Relaxed structures: MgGa2O4

Biaxial strain was applied to MgGa2O4 in the (001) plane. Positive strain is tensile. Indices refer to the conventional cell of the ordered crystal (Fd-3m). The atoms and the rest of the lattice relaxed, so that the only stress is the imposed one.

MgGa2O4 (Fd-3m), relaxed in PBE (CP2K):
{"group": "Fd-3m", "origin": 2, "cell": {"a": 8.496}, "sites": [["Ga", "16c", 0, 0, 0], ["Mg", "8b", 0.125, 0.125, 0.625], ["O", "32e", 0.0115, 0.0115, 0.2385]]}

MgGa2O4 (Fd-3m), -1% biaxial strain in the (001) plane, relaxed in PBEsol (VASP):
{"group": "I4_1/amd", "origin": 2, "cell": {"a": 5.856, "c": 8.468}, "sites": [["Ga", "8c", 0, 0, 0], ["Mg", "4b", 0, 0.25, 0.375], ["O", "16h", 0, 0.0202, 0.7628]]}

MgGa2O4 (Fd-3m), -1% biaxial strain in the (001) plane, relaxed in PBE (CP2K):
{"group": "I4_1/amd", "origin": 2, "cell": {"a": 5.948, "c": 8.599}, "sites": [["Ga", "8c", 0, 0, 0], ["Mg", "4b", 0, 0.25, 0.375], ["O", "16h", 0, 0.021, 0.763]]}

MgGa2O4 (Fd-3m), -2% biaxial strain in the (001) plane, relaxed in PBEsol (VASP):
{"group": "I4_1/amd", "origin": 2, "cell": {"a": 5.797, "c": 8.57}, "sites": [["Ga", "8c", 0, 0, 0], ["Mg", "4b", 0, 0.25, 0.375], ["O", "16h", 0, 0.0181, 0.7644]]}

MgGa2O4 (Fd-3m), -2% biaxial strain in the (001) plane, relaxed in PBE (CP2K):
{"group": "I4_1/amd", "origin": 2, "cell": {"a": 5.887, "c": 8.702}, "sites": [["Ga", "8c", 0, 0, 0], ["Mg", "4b", 0, 0.25, 0.375], ["O", "16h", 0, 0.019, 0.7645]]}

MgGa2O4 (Fd-3m), -3% biaxial strain in the (001) plane, relaxed in PBEsol (VASP):
{"group": "I4_1/amd", "origin": 2, "cell": {"a": 5.737, "c": 8.669}, "sites": [["Ga", "8c", 0, 0, 0], ["Mg", "4b", 0, 0.25, 0.375], ["O", "16h", 0, 0.0158, 0.766]]}

MgGa2O4 (Fd-3m), -3% biaxial strain in the (001) plane, relaxed in PBE (CP2K):
{"group": "I4_1/amd", "origin": 2, "cell": {"a": 5.827, "c": 8.804}, "sites": [["Ga", "8c", 0, 0, 0], ["Mg", "4b", 0, 0.25, 0.375], ["O", "16h", 0, 0.0169, 0.766]]}

MgGa2O4 (Fd-3m), -3% biaxial strain in the (001) plane, other dimensions held, relaxed in PBEsol (VASP):
{"group": "I4_1/amd", "origin": 2, "cell": {"a": 5.737, "c": 8.365}, "sites": [["Ga", "8c", 0, 0, 0], ["Mg", "4b", 0, 0.25, 0.375], ["O", "16h", 0, 0.0175, 0.7633]]}

MgGa2O4 (Fd-3m), -3% biaxial strain in the (001) plane, other dimensions held, relaxed in PBE (CP2K):
{"group": "I4_1/amd", "origin": 2, "cell": {"a": 5.827, "c": 8.496}, "sites": [["Ga", "8c", 0, 0, 0], ["Mg", "4b", 0, 0.25, 0.375], ["O", "16h", 0, 0.0183, 0.7635]]}
